Crystal record: NaV6O15F (Amm2)

The starting structure is that of NaNb6O15F (Amm2), with Nb replaced by V.

VASP relaxed the atoms and the lattice in PBE+U, with PBE PAW potentials (O, F, Na_pv, V_pv), a 520 eV cutoff, Gaussian smearing of 0.05 eV, U = 3.25 eV on V d and 6×3×3 k-points along the computed cell's own vectors. r2SCAN was run once at that geometry, with no U, from the same starting spins. The spins are collinear and spin–orbit coupling is left out, so no moment has an orbital part. An atom's moment is the part within a sphere round it, so the atoms' moments needn't add up to the cell's.

Computing times, on virtual CPUs of a shared Intel Xeon server
Method | k-points | Work | Runs | Total CPU time
PBE+U (VASP) | 6×3×3 | 1 cell of 23 atoms, relaxed | 5 | 4.6 h
r2SCAN (VASP) | 6×3×3 | 1 cell of 23 atoms, fixed geometry | 1 | 2.4 h
A total includes any relaxation, mostly from another method's geometry, and further runs for band edges, spin states, other properties or references, whose cells and meshes can differ.

A machine-learned potential finds that the relaxed structure, once disturbed, distorts and gains about 64 meV per atom or more. The PBE+U formation energy is against the pure elements, each relaxed by the same method but with no U on V. It includes the fitted corrections of Wang et al. (2021) that the Materials Project uses: −0.687 eV for each O, −0.462 eV for each F and −1.700 eV for each V. In a test on known compounds, such values lay typically 0.05 eV per atom from measured enthalpies, and over 0.18 in one case of ten. It doesn't show whether the crystal is stable against other compounds.

The crystal is orthorhombic (Amm2). Its 23-atom cell in JSON:
{"lattice_angstrom": [[3.6659, 0.0, 0.0], [0.0, 5.0647, 7.1237], [0.0, -5.0647, 7.1237]], "species": ["O", "O", "O", "O", "O", "O", "O", "O", "O", "O", "O", "O", "O", "O", "O", "F", "Na", "V", "V", "V", "V", "V", "V"], "fractional": [[0.5, 0.3646, 0.0082], [0.0, 0.4806, 0.4806], [0.0, 0.1393, 0.1393], [0.0, 0.4606, 0.1711], [0.0, 0.1711, 0.4606], [0.0, 0.234, 0.8598], [0.0, 0.8598, 0.234], [0.5, 0.7817, 0.7817], [0.5, 0.2729, 0.6363], [0.5, 0.6363, 0.2729], [0.5, 0.0082, 0.3646], [0.0, 0.8225, 0.5563], [0.0, 0.0139, 0.7698], [0.0, 0.7698, 0.0139], [0.0, 0.5563, 0.8225], [0.5, 0.993, 0.993], [0.5, 0.6027, 0.6027], [0.0, 0.982, 0.379], [0.0, 0.6052, 0.2605], [0.0, 0.2605, 0.6052], [0.0, 0.8033, 0.8033], [0.0, 0.0144, 0.0144], [0.0, 0.379, 0.982]]}

Spin moments in μB, in the same order of atoms:
PBE+U: 0.00 0.00 0.00 0.00 0.00 0.00 0.00 0.00 0.00 0.00 0.00 0.00 0.00 0.00 0.00 0.00 0.00 0.00 0.00 0.00 0.00 0.00 0.00
r2SCAN: 0.00 0.00 0.00 0.00 0.00 0.00 0.00 0.00 0.00 0.00 0.00 0.00 0.00 0.00 0.00 0.00 0.00 0.00 0.00 0.00 0.00 0.00 0.00

Property | Method and value
Net spin moment of the 23-atom cell | PBE+U gives 0.00 μB, r2SCAN gives 0.00 μB
Formation energy | PBE+U gives −2.223 eV/atom
Volume | PBE+U gives 11.50 Å³ per atom

In PBE+U the state given has no atom with a moment of 0.1 μB or more, and a gap at the computed k-points. Its spins started with sizes of 3 μB on V. The crystal was first relaxed from a start with parallel spins, and two other patterns of signs were then tried at that geometry. Both ended with much the same moments as the first. An order that wasn't tried may lie lower. The relaxation kept the symmetry of the atoms and their starting spins. Any distortions of under 0.02 Å were then averaged out.